Relaxed structures: La2Pd2Sn

Films of La2Pd2Sn with (100) faces were cut to different thicknesses. Each has the bulk's composition, and bare surfaces. Indices refer to the conventional cell of the ordered crystal (P4/mbm). The in-plane lattice was held at the bulk's, and all atoms relaxed.

La2Pd2Sn (P4/mbm), relaxed in r2SCAN+SOC:
{"group": "P4/mbm", "cell": {"a": 7.94, "c": 3.931}, "sites": [["La", "4g", 0.1799, 0.6799, 0], ["Pd", "4h", 0.1253, 0.3747, 0.5], ["Sn", "2b", 0, 0, 0.5]]}

The (100) surface of La2Pd2Sn (P4/mbm), 3.9 Å film, relaxed in r2SCAN:
5
Lattice="7.9459 0 0 0 3.9277 0 0 0 15.7811" pbc="T T F"
La 6.425 0 6.734
Pd 1.195 1.964 7.097
Sn 3.973 1.964 7.891
Pd 6.751 1.964 8.684
La 1.521 0 9.047

The (100) surface of La2Pd2Sn (P4/mbm), 3.9 Å film, relaxed in PBEsol:
5
Lattice="7.8059 0 0 0 3.9065 0 0 0 15.7811" pbc="T T F"
La 6.358 0 6.706
Pd 1.18 1.953 7.125
Sn 3.903 1.953 7.891
Pd 6.626 1.953 8.656
La 1.448 0 9.075

The (100) surface of La2Pd2Sn (P4/mbm), 3.9 Å film, relaxed in r2SCAN+SOC:
5
Lattice="7.9404 0 0 0 3.9314 0 0 0 15.7811" pbc="T T F"
La 6.418 0 6.73
Pd 1.192 1.966 7.104
Sn 3.97 1.966 7.891
Pd 6.748 1.966 8.677
La 1.523 0 9.051

The (100) surface of La2Pd2Sn (P4/mbm), 7.8 Å film, relaxed in r2SCAN:
10
Lattice="7.9459 0 0 0 3.9277 0 0 0 19.6841" pbc="T T F"
La 6.363 0 6.696
Pd 0.637 1.964 6.678
Sn 4.267 1.964 8.265
La 1.623 0 8.829
Pd 6.975 1.964 8.923
Pd 3.002 1.964 10.761
La 5.596 0 10.855
Sn 0.294 1.964 11.419
La 2.39 0 12.988
Pd 4.61 1.964 13.006

The (100) surface of La2Pd2Sn (P4/mbm), 7.8 Å film, relaxed in PBEsol:
10
Lattice="7.8059 0 0 0 3.9065 0 0 0 19.6841" pbc="T T F"
La 6.312 0 6.73
Pd 0.755 1.953 6.823
Sn 4.106 1.953 8.182
La 1.534 0 8.943
Pd 6.808 1.953 8.93
La 5.437 0 10.741
Pd 2.905 1.953 10.754
Sn 0.203 1.953 11.503
Pd 4.658 1.953 12.861
La 2.409 0 12.954

The (100) surface of La2Pd2Sn (P4/mbm), 7.8 Å film, relaxed in r2SCAN+SOC:
10
Lattice="7.9404 0 0 0 3.9314 0 0 0 19.6841" pbc="T T F"
La 6.359 0 6.698
Pd 0.639 1.966 6.679
Sn 4.262 1.966 8.265
La 1.62 0 8.831
Pd 6.97 1.966 8.923
Pd 2.999 1.966 10.761
La 5.59 0 10.853
Sn 0.292 1.966 11.419
La 2.389 0 12.986
Pd 4.61 1.966 13.005

The (100) surface of La2Pd2Sn (P4/mbm), 11.7 Å film, relaxed in r2SCAN:
15
Lattice="7.9459 0 0 0 3.9277 0 0 0 23.587" pbc="T T F"
La 6.534 0 6.631
Pd 1.097 1.964 6.974
Sn 4.015 1.964 7.902
Pd 6.895 1.964 8.737
La 1.44 0 9.166
La 5.423 0 10.471
Pd 3.022 1.964 10.721
Sn 0 1.964 11.794
Pd 4.924 1.964 12.866
La 2.523 0 13.116
La 6.506 0 14.421
Pd 1.051 1.964 14.85
Sn 3.931 1.964 15.685
Pd 6.849 1.964 16.613
La 1.412 0 16.956

The (100) surface of La2Pd2Sn (P4/mbm), 11.7 Å film, relaxed in PBEsol:
15
Lattice="7.8059 0 0 0 3.9065 0 0 0 23.587" pbc="T T F"
La 6.451 0 6.696
Pd 1.105 1.953 7.055
Sn 3.937 1.953 7.959
Pd 6.768 1.953 8.79
La 1.407 0 9.218
La 5.318 0 10.487
Pd 2.946 1.953 10.747
Sn 0 1.953 11.794
Pd 4.86 1.953 12.84
La 2.488 0 13.1
La 6.399 0 14.369
Pd 1.038 1.953 14.797
Sn 3.869 1.953 15.628
Pd 6.701 1.953 16.532
La 1.355 0 16.891

The (100) surface of La2Pd2Sn (P4/mbm), 11.7 Å film, relaxed in r2SCAN+SOC:
15
Lattice="7.9404 0 0 0 3.9314 0 0 0 23.587" pbc="T T F"
La 6.528 0 6.634
Pd 1.094 1.966 6.975
Sn 4.012 1.966 7.905
Pd 6.891 1.966 8.74
La 1.441 0 9.167
La 5.421 0 10.471
Pd 3.021 1.966 10.722
Sn 0 1.966 11.794
Pd 4.92 1.966 12.865
La 2.52 0 13.116
La 6.499 0 14.42
Pd 1.049 1.966 14.847
Sn 3.928 1.966 15.682
Pd 6.846 1.966 16.612
La 1.412 0 16.953

The (100) surface of La2Pd2Sn (P4/mbm), 15.6 Å film, relaxed in r2SCAN:
20
Lattice="7.9459 0 0 0 3.9277 0 0 0 27.49" pbc="T T F"
La 6.51 0 6.621
Pd 1.041 1.964 6.911
Sn 4.029 1.964 7.892
Pd 6.893 1.964 8.748
La 1.474 0 9.096
La 5.407 0 10.441
Pd 2.958 1.964 10.723
Sn 0.077 1.964 11.697
Pd 4.839 1.964 12.837
La 2.528 0 13.215
La 6.501 0 14.275
Pd 0.866 1.964 14.653
Sn 4.05 1.964 15.793
Pd 6.931 1.964 16.767
La 1.434 0 17.049
La 5.447 0 18.394
Pd 2.92 1.964 18.742
Sn 0.056 1.964 19.598
Pd 5.014 1.964 20.579
La 2.537 0 20.869

The (100) surface of La2Pd2Sn (P4/mbm), 15.6 Å film, relaxed in PBEsol:
20
Lattice="7.8059 0 0 0 3.9065 0 0 0 27.49" pbc="T T F"
La 6.418 0 6.714
Pd 1.074 1.953 7.047
Sn 3.921 1.953 7.959
Pd 6.755 1.953 8.815
La 1.418 0 9.198
La 5.291 0 10.474
Pd 2.898 1.953 10.772
Sn 0.036 1.953 11.758
Pd 4.82 1.953 12.827
La 2.497 0 13.202
La 6.4 0 14.288
Pd 0.917 1.953 14.663
Sn 3.939 1.953 15.732
Pd 6.801 1.953 16.718
La 1.388 0 17.016
La 5.321 0 18.292
Pd 2.852 1.953 18.675
Sn 0.018 1.953 19.531
Pd 4.977 1.953 20.443
La 2.515 0 20.776

The (100) surface of La2Pd2Sn (P4/mbm), 15.6 Å film, relaxed in r2SCAN+SOC:
20
Lattice="7.9404 0 0 0 3.9314 0 0 0 27.49" pbc="T T F"
La 6.502 0 6.624
Pd 1.035 1.966 6.91
Sn 4.028 1.966 7.9
Pd 6.889 1.966 8.751
La 1.473 0 9.095
La 5.406 0 10.445
Pd 2.956 1.966 10.724
Sn 0.08 1.966 11.697
Pd 4.836 1.966 12.836
La 2.527 0 13.215
La 6.497 0 14.275
Pd 0.866 1.966 14.654
Sn 4.05 1.966 15.793
Pd 6.926 1.966 16.766
La 1.436 0 17.045
La 5.444 0 18.395
Pd 2.918 1.966 18.739
Sn 0.058 1.966 19.59
Pd 5.005 1.966 20.58
La 2.532 0 20.866
